Relaxed structures: NbCo2

In NbCo2, one Co atom in 16 was replaced by Mg or Cr. All runs used one cell of 24 atoms, in which the atoms and the lattice relaxed.

NbCo2 (Fd-3m), relaxed in vdW-DF3-opt2 (Quantum ESPRESSO):
{"group": "Fd-3m", "origin": 2, "cell": {"a": 6.672}, "sites": [["Co", "16d", 0, 0, 0.5], ["Nb", "8a", 0.125, 0.125, 0.125]]}

Mg substituting for Co in NbCo2 (Fd-3m), 1 in 16, relaxed in r2SCAN (our DFT code):
{"group": "R-3m", "cell": {"a": 9.537, "c": 11.573}, "sites": [["Co", "9d", 0, 0.5, 0.5], ["Co", "18f", 0, 0.2506, 0], ["Co", "18h", 0.0842, 0.1684, 0.6718], ["Mg", "3b", 0, 0, 0.5], ["Nb", "6c", 0, 0, 0.122], ["Nb", "18h", 0.0099, 0.505, 0.8745]]}

Mg substituting for Co in NbCo2 (Fd-3m), 1 in 16, relaxed in PBEsol (our DFT code):
{"group": "R-3m", "cell": {"a": 9.492, "c": 11.526}, "sites": [["Co", "9d", 0, 0.5, 0.5], ["Co", "18f", 0, 0.2505, 0], ["Co", "18h", 0.0841, 0.1683, 0.6718], ["Mg", "3b", 0, 0, 0.5], ["Nb", "6c", 0, 0, 0.1222], ["Nb", "18h", 0.01, 0.505, 0.8745]]}

Mg substituting for Co in NbCo2 (Fd-3m), 1 in 16, relaxed in vdW-DF3-opt2 (Quantum ESPRESSO):
{"group": "R-3m", "cell": {"a": 9.531, "c": 11.565}, "sites": [["Co", "9d", 0, 0.5, 0.5], ["Co", "18f", 0, 0.2505, 0], ["Co", "18h", 0.0842, 0.1683, 0.6716], ["Mg", "3b", 0, 0, 0.5], ["Nb", "6c", 0, 0, 0.1222], ["Nb", "18h", 0.0099, 0.505, 0.8744]]}

Cr substituting for Co in NbCo2 (Fd-3m), 1 in 16, relaxed in r2SCAN (our DFT code):
{"group": "R-3m", "cell": {"a": 9.495, "c": 11.508}, "sites": [["Co", "9d", 0, 0.5, 0.5], ["Co", "18f", 0, 0.2488, 0], ["Co", "18h", 0.0843, 0.1687, 0.6614], ["Cr", "3b", 0, 0, 0.5], ["Nb", "6c", 0, 0, 0.1254], ["Nb", "18h", 0.0078, 0.5039, 0.8748]]}

Cr substituting for Co in NbCo2 (Fd-3m), 1 in 16, relaxed in PBEsol (our DFT code):
{"group": "R-3m", "cell": {"a": 9.445, "c": 11.471}, "sites": [["Co", "9d", 0, 0.5, 0.5], ["Co", "18f", 0, 0.249, 0], ["Co", "18h", 0.0841, 0.1683, 0.6625], ["Cr", "3b", 0, 0, 0.5], ["Nb", "6c", 0, 0, 0.1255], ["Nb", "18h", 0.0069, 0.5035, 0.8748]]}

Cr substituting for Co in NbCo2 (Fd-3m), 1 in 16, relaxed in vdW-DF3-opt2 (Quantum ESPRESSO):
{"group": "R-3m", "cell": {"a": 9.483, "c": 11.514}, "sites": [["Co", "9d", 0, 0.5, 0.5], ["Co", "18f", 0, 0.249, 0], ["Co", "18h", 0.0842, 0.1684, 0.6623], ["Cr", "3b", 0, 0, 0.5], ["Nb", "6c", 0, 0, 0.1254], ["Nb", "18h", 0.0072, 0.5036, 0.8748]]}
